Computed properties of ZnSnSbAs (I212121)

This crystal was built from ZnSnSb2 (I-42d) by making a 1 + 1 superlattice of Sb and As (001) planes.

How was it computed?
r2SCAN: meta-GGA DFT (VASP), gave the structure
PBEsol: plane-wave DFT (VASP), relaxed for itself
PET-MAD-S 1.6: machine-learned potential, relaxed for itself

Computing times, on virtual CPUs of a shared server
Method | k-points | One run
r2SCAN (VASP) | 7×7×7 | not given
r2SCAN (GPAW) | 7×7×7 | 13 min on 8 CPUs
PBEsol (VASP) | 7×7×7 | not given
PET-MAD-S 1.6 | n/a | under 1 s on 1 CPU
One run is the wall time to compute the 8-atom cell from scratch, at fixed geometry with those k-points, plus any analysis of its bands, orbitals and charges, which differs between methods.

The density of states is a broadened average over interpolated bands, and can be 20% or more from the value at the Fermi level itself.

Where are the atoms?
The crystal is orthorhombic (I212121). Its primitive cell in POSCAR format:
ZnSnSbAs
1.0
6.0843 0 0
0 6.0933 0
-3.0422 3.0466 6.1219
Zn Sn As Sb
2 2 2 2
Direct
0.9881 0.0119 0.9762
0.2619 0.2381 0.5238
0.494 0.506 0.9879
0.756 0.744 0.5121
0.125 0.3566 0.75
0.625 0.8934 0.75
0.3432 0.625 0.25
0.9068 0.125 0.25

What does the calculation predict?
Method | Formation energy (eV/atom) | Volume per atom (Å³) | Bulk modulus (GPa) | Density of states within 0.4 eV of E_F (states/eV per atom)
r2SCAN | −0.160 | 28.37 | n/a | 0.03
PBEsol | −0.060 | 27.99 | n/a | 0.07
PET-MAD-S 1.6 | −0.164 | 28.25 | 51 | n/a

It has no band gap in r2SCAN.

What is known of its stability?
At 0 K, PET-MAD-S 1.6 finds no imaginary vibration in a supercell of 64 atoms.